Relaxed structures from a DFT study of Be on Zn's site in ZnO (P63mc)

They can include metastable forms and reference structures, such as a clean host or a free molecule. Learned potentials proposed many of the starting structures, and made any amorphous part.

A periodic cell (BeO36Zn35), relaxed in r2SCAN:
72
Lattice="9.7064 0 0 4.8532 8.406 0 0 0 10.4233" pbc="T T T"
Be 9.716 1.874 0.016
Zn 9.723 7.48 0.01
O 9.704 1.864 1.709
O 3.232 1.862 1.966
O 6.472 1.863 1.965
O 4.851 4.666 1.979
O 8.087 4.663 1.965
O 11.321 4.663 1.966
O 6.468 7.469 1.964
O 9.705 7.466 1.987
O 12.941 7.47 1.966
Zn 1.571 0.952 2.534
Zn 8.128 0.952 2.537
Zn 9.702 3.681 2.537
Zn 4.85 0.933 2.609
Zn 3.229 3.727 2.609
Zn 6.47 3.727 2.609
Zn 4.85 6.536 2.609
Zn 8.079 6.529 2.608
Zn 11.327 6.528 2.608
O 1.618 0.947 4.519
O 8.114 0.947 4.522
O 9.719 3.728 4.522
O 4.867 0.947 4.593
O 3.241 3.738 4.591
O 6.492 3.738 4.591
O 8.097 6.542 4.592
O 11.343 6.541 4.593
O 4.867 6.555 4.59
Zn 3.23 1.862 5.212
Zn 6.505 1.864 5.214
Zn 9.721 1.875 5.196
Zn 4.868 4.679 5.196
Zn 8.124 4.667 5.214
Zn 11.318 4.667 5.214
Zn 6.487 7.502 5.213
Zn 9.722 7.479 5.213
Zn 12.955 7.502 5.214
O 3.209 1.844 7.203
O 6.492 1.845 7.205
O 9.703 1.861 7.156
O 4.851 4.665 7.178
O 8.113 4.653 7.206
O 11.294 4.653 7.205
O 6.472 7.495 7.204
O 9.704 7.466 7.195
O 12.935 7.495 7.205
Zn 4.848 0.929 7.823
Zn 3.228 3.727 7.807
Zn 6.468 3.728 7.808
Zn 4.849 6.534 7.807
Zn 8.082 6.53 7.825
Zn 11.322 6.53 7.825
Zn 1.577 0.948 7.895
Zn 8.12 0.947 7.894
Zn 9.702 3.685 7.894
O 4.866 0.954 9.808
O 3.249 3.742 9.782
O 6.487 3.743 9.783
O 4.868 6.55 9.783
O 8.091 6.538 9.81
O 11.351 6.537 9.81
O 1.422 1.066 9.885
O 8.307 1.061 9.885
O 9.722 3.498 9.885
Zn 3.194 1.873 10.411
Zn 6.539 1.873 10.411
Zn 8.135 4.631 10.411
Zn 11.309 4.629 10.411
Zn 4.869 4.681 10.419
Zn 6.463 7.532 10.41
Zn 12.982 7.53 10.412

A periodic cell (BeO36Zn35, charge +2), relaxed in r2SCAN:
72
Lattice="9.7064 0 0 4.8532 8.406 0 0 0 10.4233" pbc="T T T"
Zn 4.853 4.642 0.01
Zn 8.106 4.685 0.004
Zn 11.307 4.685 0.003
Zn 6.409 7.372 0.016
Zn 9.709 7.45 0.047
Zn 13.016 7.366 0.018
Zn 3.447 2.016 0.125
Zn 6.255 2.016 0.128
Be 9.703 2.126 0.17
O 9.7 1.969 1.753
O 3.227 1.873 1.995
O 6.471 1.871 2.001
O 4.846 4.642 1.978
O 8.055 4.708 1.965
O 11.338 4.709 1.964
O 6.442 7.506 1.951
O 9.7 7.497 2.004
O 12.959 7.505 1.951
Zn 1.551 0.971 2.554
Zn 8.146 0.968 2.559
Zn 9.695 3.807 2.574
Zn 4.846 6.523 2.62
Zn 8.066 6.57 2.625
Zn 11.331 6.571 2.623
Zn 4.844 0.92 2.703
Zn 3.205 3.768 2.674
Zn 6.48 3.768 2.679
O 1.604 0.95 4.525
O 8.106 0.951 4.529
O 9.707 3.785 4.531
O 3.212 3.736 4.631
O 6.493 3.734 4.635
O 4.859 6.531 4.581
O 8.084 6.553 4.594
O 11.336 6.557 4.594
O 4.854 0.96 4.655
Zn 9.711 1.929 5.13
Zn 3.204 1.868 5.241
Zn 6.506 1.865 5.245
Zn 4.853 4.663 5.207
Zn 11.303 4.696 5.248
Zn 6.468 7.492 5.194
Zn 9.709 7.47 5.227
Zn 12.96 7.491 5.192
Zn 8.113 4.692 5.25
O 9.702 1.93 7.093
O 4.845 4.613 7.183
O 8.105 4.67 7.236
O 11.29 4.67 7.236
O 6.454 7.471 7.193
O 9.703 7.465 7.206
O 12.955 7.471 7.194
O 3.18 1.823 7.257
O 6.516 1.822 7.262
Zn 1.524 0.927 7.715
Zn 8.175 0.928 7.711
Zn 4.845 0.92 7.779
Zn 3.207 3.724 7.774
Zn 6.48 3.726 7.778
Zn 4.851 6.479 7.761
Zn 8.08 6.545 7.808
Zn 11.324 6.547 7.807
Zn 9.694 3.72 7.887
O 0.785 0.865 9.742
O 8.939 0.854 9.741
O 4.859 6.441 9.741
O 4.851 0.925 9.794
O 3.202 3.72 9.771
O 6.502 3.718 9.774
O 8.07 6.573 9.804
O 11.347 6.576 9.804
O 9.705 3.569 9.911

A periodic cell (BeO70Zn69), relaxed in r2SCAN:
140
Lattice="9.7064 5.604 -5.2116 3.2355 11.208 5.2116 11.3242 -2.802 5.2116" pbc="T T T"
O 9.704 7.471 -3.51
O 8.101 4.678 -3.249
O 11.322 4.675 -3.25
Zn 8.134 6.564 -2.682
Zn 11.275 6.563 -2.687
Zn 6.483 3.748 -2.615
Zn 9.712 3.729 -2.615
O 11.306 6.548 -0.697
O 8.109 6.55 -0.692
O 9.705 9.322 -0.697
O 6.477 3.74 -0.636
O 9.717 3.731 -0.633
O 12.961 3.736 -0.625
O 16.241 3.748 -0.627
O 14.559 6.531 -0.647
O 12.94 9.339 -0.647
O 11.318 12.146 -0.647
O 1.396 1.058 -0.549
Zn 3.15 1.866 -0.023
Zn 6.444 1.867 -0.021
Zn 9.708 1.862 0.01
Zn 12.936 1.867 0.019
Zn 4.853 4.669 -0.012
Zn 8.101 4.687 -0.029
Zn 11.335 4.688 -0.026
Zn 14.595 4.663 -0.008
Zn 17.884 4.672 -0.017
Zn 6.491 7.473 -0.029
Zn 9.71 7.476 -0.007
Zn 12.932 7.462 -0.036
Zn 16.18 7.466 -0.024
Zn 8.108 10.276 -0.025
Zn 11.31 10.271 -0.036
Zn 14.561 10.275 -0.026
Zn 12.939 13.082 -0.024
O 12.94 7.467 1.949
O 11.319 10.275 1.949
O 4.859 -0.94 1.974
O 3.222 1.867 1.957
O 6.467 1.865 1.959
O 9.73 1.85 1.994
O 12.917 1.85 2.004
O 16.178 1.868 1.973
O 1.61 4.659 1.957
O 4.855 4.672 1.967
O 8.099 4.673 1.956
O 11.326 4.677 1.959
O 14.561 4.663 1.976
O 17.806 4.676 1.964
O 6.479 7.48 1.955
O 9.71 7.474 1.968
O 16.173 7.47 1.96
O 19.415 7.468 1.962
O 8.096 10.273 1.96
O 14.562 10.276 1.957
O 17.803 10.274 1.965
O 9.701 13.082 1.975
O 12.937 13.074 1.96
O 16.181 13.084 1.965
Zn 21.027 6.484 2.525
Zn 4.84 0.935 2.584
Zn 8.086 0.934 2.585
Zn 14.562 0.935 2.602
Zn 3.234 3.735 2.584
Zn 6.479 3.737 2.582
Zn 9.712 3.73 2.591
Zn 12.937 3.731 2.599
Zn 16.192 3.74 2.597
Zn 4.857 6.545 2.582
Zn 8.088 6.538 2.595
Zn 11.33 6.541 2.605
Zn 14.557 6.539 2.598
Zn 17.791 6.546 2.597
Zn 6.468 9.348 2.591
Zn 9.712 9.344 2.605
Zn 12.94 9.339 2.577
Zn 16.181 9.34 2.587
Zn 19.415 9.331 2.603
Zn 8.083 12.142 2.599
Zn 11.323 12.139 2.598
Zn 14.561 12.146 2.587
Zn 17.788 12.138 2.61
Zn 16.171 14.95 2.603
Zn 11.321 0.884 2.668
O 8.093 0.93 4.563
O 14.558 0.932 4.576
O 6.478 3.735 4.563
O 9.721 3.684 4.576
O 12.92 3.682 4.582
O 16.184 3.738 4.576
O 4.856 6.545 4.563
O 8.085 6.536 4.574
O 11.325 6.532 4.585
O 14.553 6.529 4.584
O 17.795 6.55 4.579
O 3.235 9.346 4.563
O 9.701 9.344 4.585
O 12.938 9.338 4.557
O 16.185 9.338 4.567
O 6.433 9.379 4.576
O 19.423 9.357 4.586
O 8.031 12.149 4.582
O 11.313 12.141 4.584
O 14.561 12.15 4.566
O 17.801 12.146 4.596
O 21.073 12.191 4.584
O 9.927 -1.74 4.661
O 11.321 0.68 4.663
Be 11.323 -0.933 5.22
Zn 9.744 1.797 5.192
Zn 12.898 1.794 5.189
Zn 14.546 4.647 5.191
Zn 8.103 4.656 5.196
Zn 11.319 4.659 5.207
Zn 6.466 7.491 5.196
Zn 9.701 7.469 5.211
Zn 12.942 7.481 5.217
Zn 16.174 7.477 5.221
Zn 4.81 10.343 5.192
Zn 8.076 10.275 5.207
Zn 11.333 10.27 5.217
Zn 14.563 10.276 5.184
Zn 17.792 10.27 5.23
Zn 21.043 10.308 5.203
Zn 19.427 13.084 5.208
Zn 22.695 13.152 5.194
O 14.557 10.273 7.148
O 11.321 4.678 7.186
O 14.554 4.669 7.171
O 9.701 7.47 7.19
O 12.942 7.503 7.202
O 16.174 7.501 7.205
O 11.351 10.26 7.202
O 17.767 10.262 7.215
Zn 12.936 3.724 7.795
Zn 11.328 6.547 7.812
Zn 14.558 6.536 7.797
Zn 9.716 9.34 7.812
Zn 12.981 9.363 7.878
Zn 16.132 9.362 7.879

A periodic cell (BeO36Zn35), relaxed in HSE06:
72
Lattice="9.7064 0 0 4.8532 8.406 0 0 0 10.4233" pbc="T T T"
Be 9.71 1.869 0.015
Zn 9.715 7.475 0.01
O 9.71 1.867 1.709
O 3.239 1.869 1.968
O 6.476 1.869 1.968
O 4.857 4.67 1.983
O 8.092 4.668 1.968
O 11.329 4.668 1.969
O 6.473 7.472 1.968
O 9.711 7.472 1.987
O 12.948 7.472 1.968
Zn 1.583 0.955 2.526
Zn 8.129 0.955 2.528
Zn 9.709 3.691 2.527
Zn 4.856 0.938 2.606
Zn 3.236 3.733 2.608
Zn 6.476 3.733 2.608
Zn 4.857 6.539 2.608
Zn 8.087 6.534 2.605
Zn 11.332 6.533 2.606
O 1.612 0.943 4.52
O 8.108 0.943 4.521
O 9.713 3.724 4.52
O 4.86 0.941 4.595
O 3.235 3.733 4.594
O 6.486 3.734 4.594
O 4.861 6.549 4.594
O 8.091 6.537 4.594
O 11.336 6.537 4.594
Zn 3.224 1.858 5.211
Zn 6.498 1.859 5.212
Zn 9.715 1.871 5.192
Zn 4.861 4.673 5.199
Zn 8.117 4.663 5.212
Zn 11.312 4.662 5.212
Zn 6.481 7.497 5.212
Zn 9.715 7.474 5.212
Zn 12.949 7.497 5.212
O 3.215 1.85 7.207
O 6.498 1.851 7.208
O 9.71 1.867 7.151
O 4.857 4.669 7.182
O 8.119 4.657 7.208
O 11.301 4.657 7.208
O 6.478 7.5 7.208
O 9.71 7.471 7.197
O 12.943 7.5 7.208
Zn 4.856 0.934 7.82
Zn 3.236 3.733 7.807
Zn 6.475 3.733 7.807
Zn 4.856 6.538 7.807
Zn 8.089 6.534 7.82
Zn 11.329 6.535 7.821
Zn 1.579 0.956 7.888
Zn 8.132 0.956 7.886
Zn 9.709 3.686 7.888
O 4.86 0.949 9.809
O 3.242 3.738 9.784
O 6.48 3.739 9.784
O 4.861 6.542 9.784
O 8.085 6.534 9.81
O 11.342 6.533 9.809
O 1.418 1.058 9.884
O 8.301 1.055 9.883
O 9.715 3.496 9.885
Zn 3.188 1.874 10.415
Zn 6.534 1.874 10.415
Zn 8.123 4.624 10.415
Zn 11.307 4.623 10.415
Zn 4.862 4.674 10.422
Zn 6.45 7.522 10.415
Zn 12.98 7.521 10.415

A periodic cell (BeO36Zn35, charge +2), relaxed in HSE06:
72
Lattice="9.7064 0 0 4.8532 8.406 0 0 0 10.4233" pbc="T T T"
Zn 4.852 4.648 0.011
Zn 8.106 4.681 0.013
Zn 11.306 4.681 0.014
Zn 6.402 7.356 0.028
Zn 13.011 7.354 0.03
Zn 9.707 7.454 0.037
Zn 3.448 2.021 0.124
Zn 6.255 2.021 0.123
Be 9.704 2.13 0.18
O 9.7 1.965 1.757
O 3.224 1.869 1.992
O 6.473 1.869 1.992
O 4.849 4.649 1.979
O 8.063 4.707 1.972
O 11.34 4.706 1.973
O 6.445 7.5 1.957
O 9.703 7.493 1.997
O 12.959 7.5 1.958
Zn 1.556 0.963 2.558
Zn 8.138 0.963 2.559
Zn 9.701 3.804 2.581
Zn 4.849 6.524 2.628
Zn 8.074 6.568 2.626
Zn 11.329 6.567 2.627
Zn 4.848 0.917 2.689
Zn 3.213 3.766 2.663
Zn 6.483 3.766 2.662
O 1.604 0.949 4.53
O 8.101 0.948 4.531
O 9.706 3.779 4.538
O 4.854 0.953 4.64
O 3.219 3.734 4.621
O 6.487 3.733 4.62
O 4.853 6.532 4.589
O 8.083 6.554 4.595
O 11.329 6.553 4.597
Zn 9.707 1.921 5.129
Zn 3.211 1.866 5.227
Zn 6.496 1.866 5.229
Zn 4.854 4.662 5.212
Zn 8.103 4.69 5.237
Zn 11.309 4.689 5.238
Zn 6.465 7.487 5.19
Zn 9.707 7.469 5.226
Zn 12.948 7.486 5.192
O 9.702 1.931 7.095
O 4.85 4.625 7.191
O 8.106 4.669 7.232
O 11.298 4.669 7.233
O 6.454 7.477 7.194
O 9.702 7.468 7.209
O 12.95 7.476 7.196
O 3.189 1.831 7.25
O 6.511 1.829 7.252
Zn 1.528 0.935 7.689
Zn 8.171 0.934 7.691
Zn 4.849 0.921 7.782
Zn 3.215 3.728 7.786
Zn 6.483 3.727 7.786
Zn 4.849 6.494 7.765
Zn 8.08 6.546 7.806
Zn 11.323 6.546 7.807
Zn 9.702 3.724 7.883
O 0.751 0.868 9.745
O 8.963 0.86 9.746
O 4.854 6.445 9.749
O 4.852 0.934 9.802
O 3.205 3.725 9.786
O 6.499 3.725 9.785
O 8.067 6.572 9.805
O 11.345 6.572 9.806
O 9.706 3.567 9.919

A periodic cell (BeO36Zn35, charge +2), relaxed in DD-RSH-CAM:
72
Lattice="9.7064 0 0 4.8532 8.406 0 0 0 10.4233" pbc="T T T"
Zn 4.852 4.656 0.01
Zn 8.104 4.676 0.015
Zn 11.308 4.677 0.017
Zn 6.398 7.353 0.033
Zn 13.014 7.352 0.034
Zn 9.706 7.457 0.034
Zn 3.443 2.023 0.125
Zn 6.259 2.023 0.125
Be 9.704 2.128 0.181
O 9.701 1.96 1.752
O 3.225 1.873 1.994
O 6.471 1.873 1.995
O 4.849 4.655 1.98
O 8.064 4.703 1.974
O 11.34 4.703 1.975
O 6.446 7.497 1.961
O 9.703 7.493 1.997
O 12.958 7.498 1.962
Zn 1.564 0.961 2.559
Zn 8.131 0.961 2.56
Zn 9.702 3.802 2.574
Zn 4.849 6.528 2.632
Zn 8.078 6.565 2.622
Zn 11.326 6.564 2.624
Zn 4.848 0.918 2.683
Zn 3.217 3.768 2.662
Zn 6.48 3.768 2.661
O 1.606 0.948 4.532
O 8.098 0.947 4.534
O 9.706 3.777 4.535
O 4.854 0.95 4.635
O 3.222 3.736 4.62
O 6.484 3.735 4.619
O 4.853 6.533 4.591
O 8.085 6.552 4.594
O 11.326 6.552 4.596
Zn 9.706 1.92 5.123
Zn 3.216 1.868 5.224
Zn 6.491 1.869 5.226
Zn 4.853 4.663 5.218
Zn 8.102 4.687 5.234
Zn 11.31 4.687 5.235
Zn 6.467 7.483 5.188
Zn 9.706 7.47 5.229
Zn 12.945 7.482 5.189
O 9.702 1.928 7.087
O 3.189 1.834 7.249
O 4.85 4.628 7.197
O 8.107 4.667 7.234
O 11.298 4.667 7.235
O 6.455 7.476 7.193
O 9.702 7.47 7.214
O 12.95 7.476 7.195
O 6.51 1.833 7.251
Zn 1.525 0.934 7.672
Zn 8.174 0.933 7.673
Zn 4.849 0.923 7.785
Zn 3.216 3.729 7.791
Zn 6.482 3.728 7.791
Zn 4.849 6.498 7.769
Zn 8.081 6.545 7.807
Zn 11.323 6.545 7.808
Zn 9.703 3.718 7.875
O 0.74 0.871 9.743
O 8.975 0.865 9.744
O 4.852 0.941 9.809
O 3.211 3.731 9.793
O 6.492 3.73 9.793
O 4.853 6.451 9.754
O 8.066 6.569 9.809
O 11.346 6.571 9.81
O 9.707 3.559 9.925

A periodic cell (BeO36Zn35), relaxed in DD-RSH-CAM:
72
Lattice="9.7064 0 0 4.8532 8.406 0 0 0 10.4233" pbc="T T T"
Be 9.711 1.869 0.015
Zn 4.86 4.673 -0.001
Zn 9.714 7.474 0.011
O 9.71 1.867 1.711
O 3.24 1.871 1.97
O 6.475 1.871 1.97
O 4.858 4.67 1.985
O 8.091 4.669 1.97
O 11.332 4.668 1.97
O 6.473 7.471 1.97
O 9.712 7.473 1.988
O 12.949 7.471 1.97
Zn 1.588 0.953 2.521
Zn 8.125 0.953 2.523
Zn 9.71 3.697 2.521
Zn 4.857 0.939 2.606
Zn 3.238 3.735 2.608
Zn 6.476 3.735 2.608
Zn 4.857 6.539 2.608
Zn 8.088 6.535 2.605
Zn 11.333 6.534 2.605
O 1.611 0.943 4.519
O 8.108 0.943 4.52
O 9.713 3.722 4.519
O 4.859 0.94 4.597
O 3.234 3.733 4.596
O 6.485 3.733 4.596
O 4.86 6.548 4.596
O 8.091 6.537 4.596
O 11.335 6.537 4.596
Zn 3.224 1.858 5.209
Zn 6.497 1.858 5.209
Zn 9.714 1.87 5.189
Zn 4.86 4.672 5.198
Zn 8.115 4.662 5.21
Zn 11.311 4.661 5.21
Zn 6.479 7.496 5.21
Zn 9.713 7.473 5.211
Zn 12.948 7.496 5.21
O 9.71 1.868 7.148
O 3.216 1.851 7.209
O 6.499 1.852 7.209
O 4.857 4.67 7.182
O 8.119 4.657 7.21
O 11.303 4.657 7.209
O 6.478 7.5 7.21
O 9.711 7.472 7.199
O 12.944 7.5 7.21
Zn 4.857 0.936 7.818
Zn 3.237 3.734 7.807
Zn 6.476 3.734 7.807
Zn 4.857 6.539 7.807
Zn 8.09 6.535 7.819
Zn 11.33 6.535 7.819
Zn 1.576 0.96 7.882
Zn 8.137 0.959 7.881
Zn 9.71 3.683 7.883
O 4.859 0.947 9.809
O 3.242 3.738 9.784
O 6.478 3.738 9.784
O 4.86 6.54 9.784
O 8.086 6.534 9.809
O 11.34 6.534 9.809
O 1.419 1.055 9.885
O 8.3 1.054 9.884
O 9.714 3.498 9.885
Zn 3.188 1.879 10.418
Zn 6.532 1.879 10.418
Zn 8.116 4.62 10.418
Zn 11.311 4.62 10.418
Zn 6.444 7.517 10.418
Zn 12.984 7.517 10.418
